Crystal record: FeGa13 (C2/m)

FeGa13 was built from FeZn13 (C2/m) by replacing Zn by Ga.

We optimised the atoms and lattice with plane-wave PBEsol, keeping the symmetry. We then ran r2SCAN on the result. For comparison we relaxed it with the machine-learned potential PET-OMat-S.

Computing times, on virtual CPUs of a shared Intel Xeon (Granite Rapids) server
Method | k-points | One run
PBEsol | 5×5×6 | 2.3 min on 2 CPUs
r2SCAN | 5×5×6 | 3.9 min on 2 CPUs
PET-OMat-S | n/a | under 1 s on 1 CPU
One run is the wall time to compute the 14-atom cell from scratch, at fixed geometry with those k-points, plus any analysis of its bands, orbitals and charges, which differs between methods.

The cell's proportions changed by 52% as it relaxed. A machine-learned potential finds that this structure, once disturbed, distorts and gains at least 35 meV per atom. The density of states is a broadened average over interpolated bands, and can be 20% or more from the value at the Fermi level itself. The properties listed below are for a state with no moment on Fe.

The crystal is monoclinic (C2/m). Its primitive cell in fractional coordinates:
a, b, c = 6.181, 6.181, 6.876 Å; α, β, γ = 105.29°, 105.29°, 73.32°
Fe 0 0 0.5
Ga 0 0 0
Ga 0.6239 0.6239 0.9187
Ga 0.3761 0.3761 0.0813
Ga 0.2441 0.2441 0.424
Ga 0.7559 0.7559 0.576
Ga 0.3352 0.7901 0.3273
Ga 0.2099 0.6648 0.6727
Ga 0.6648 0.2099 0.6727
Ga 0.7901 0.3352 0.3273
Ga 0.3867 0.0173 0.7671
Ga 0.9827 0.6133 0.2329
Ga 0.6133 0.9827 0.2329
Ga 0.0173 0.3867 0.7671

Property | Method and value
Formation energy (eV/atom) | PBEsol gives 0.016, PET-OMat-S gives 0.035
Volume per atom (Å³) | PBEsol gives 16.97, PET-OMat-S gives 18.21
Density of states within 0.4 eV of E_F (states/eV per atom) | PBEsol gives 0.42, r2SCAN gives 0.37

It has no band gap in PBEsol, and the states at the Fermi level are mainly Ga p and Fe d.

At 0 K, PET-OMat-S finds almost no stiffness against one strain.